Relaxed structures: NaCaLaI6

Films of NaCaLaI6 with (11-20) faces were cut to different thicknesses. Each has the bulk's composition, and bare surfaces. The in-plane lattice was held at the bulk's, and all atoms relaxed.

The (11-20) surface of NaCaLaI6 (P312), 4.0 Å film, relaxed in PBE (VASP):
9
Lattice="7.1709 0 0 0 13.7546 0 0 0 15.7084" pbc="T T F"
I 4.797 13.431 6.043
I 1.763 4.784 6.483
I 1.672 9.26 6.597
Na 3.585 2.627 7.854
Ca 0 6.718 7.854
La 3.585 11.354 7.854
I 5.499 9.26 9.112
I 5.408 4.784 9.225
I 2.374 13.431 9.666

The (11-20) surface of NaCaLaI6 (P312), 7.9 Å film, relaxed in PBE (VASP):
18
Lattice="7.1709 0 0 0 13.7546 0 0 0 19.6791" pbc="T T F"
I 2.197 13.487 6.127
I 1.546 4.781 6.399
I 1.761 9.174 6.545
Na 2.948 2.37 7.642
La 3.329 11.413 8.063
Ca 0.405 6.867 8.16
I 5.45 13.739 8.726
I 5.319 4.655 8.922
I 5.403 9.165 9.001
I 1.768 2.288 10.678
I 1.852 11.533 10.757
I 1.721 6.862 10.953
Ca 6.766 13.744 11.52
La 3.842 4.536 11.616
Na 4.223 9.247 12.037
I 5.41 2.297 13.135
I 5.624 11.658 13.28
I 4.974 6.609 13.552

The (11-20) surface of NaCaLaI6 (P312), 11.9 Å film, relaxed in PBE (VASP):
27
Lattice="7.1709 0 0 0 13.7546 0 0 0 23.6499" pbc="T T F"
I 2.676 13.63 5.977
I 1.342 4.788 6.208
I 1.668 9.268 6.584
Na 3.112 2.63 7.478
Ca 0.214 6.833 8.011
La 3.415 11.465 7.998
I 5.315 9.118 8.963
I 5.227 4.612 9.096
I 5.451 13.615 9.188
I 1.753 2.247 10.427
I 1.697 11.379 10.577
I 1.738 6.793 10.697
Ca 0 0.025 11.825
La 3.585 4.437 11.825
Na 3.585 9.099 11.825
I 5.433 6.793 12.953
I 5.474 11.379 13.073
I 5.418 2.247 13.223
I 1.72 13.615 14.461
I 1.944 4.612 14.554
I 1.856 9.118 14.687
Ca 6.957 6.833 15.639
La 3.756 11.465 15.652
Na 4.059 2.63 16.171
I 5.503 9.268 17.066
I 5.829 4.788 17.442
I 4.495 13.63 17.673

The (11-20) surface of NaCaLaI6 (P312), 15.9 Å film, relaxed in PBE (VASP):
36
Lattice="7.1709 0 0 0 13.7546 0 0 0 27.6207" pbc="T T F"
I 2.613 13.631 6.003
I 1.384 4.787 6.227
I 1.701 9.27 6.547
Na 3.085 2.602 7.534
Ca 0.26 6.861 7.997
La 3.391 11.474 8.013
I 5.35 9.151 8.943
I 5.242 4.662 9.057
I 5.448 13.633 9.158
I 1.753 2.259 10.491
I 1.7 11.387 10.605
I 1.756 6.876 10.7
La 3.618 4.512 11.772
Na 3.763 9.117 11.817
Ca 7.094 13.743 11.82
I 5.38 2.268 13.15
I 5.421 6.754 13.163
I 5.394 11.437 13.221
I 1.777 4.56 14.399
I 1.791 9.145 14.47
I 1.75 13.631 14.458
Na 3.408 2.239 15.804
Ca 0.077 6.865 15.8
La 3.553 11.389 15.849
I 5.415 13.753 16.921
I 5.471 4.51 17.015
I 5.418 9.136 17.13
I 1.723 6.755 18.463
I 1.929 11.54 18.563
I 1.821 2.274 18.678
La 3.78 4.597 19.607
Ca 6.911 13.738 19.623
Na 4.086 9.479 20.086
I 5.47 2.393 21.073
I 5.787 11.665 21.393
I 4.558 6.754 21.618
